Relaxed structures: Ba3Hf3Al2C2

In Ba3Hf3Al2C2, every Ba atom was replaced by Ca, Sr or Pb. Each began in the structure of Ba3Hf3Al2C2, and the atoms and the lattice relaxed within its symmetry.

Sr3Hf3Al2C2 (P-4m2), held on the lattice of Ba3Hf3Al2C2, relaxed in PBE (VASP):
{"group": "P-4m2", "cell": {"a": 4.789, "c": 10.8}, "sites": [["Al", "1a", 0, 0, 0], ["Al", "1d", 0, 0, 0.5], ["C", "2f", 0.5, 0.5, 0.2985], ["Hf", "1c", 0.5, 0.5, 0.5], ["Hf", "2g", 0, 0.5, 0.6997], ["Sr", "1b", 0.5, 0.5, 0], ["Sr", "2g", 0, 0.5, 0.2399]]}
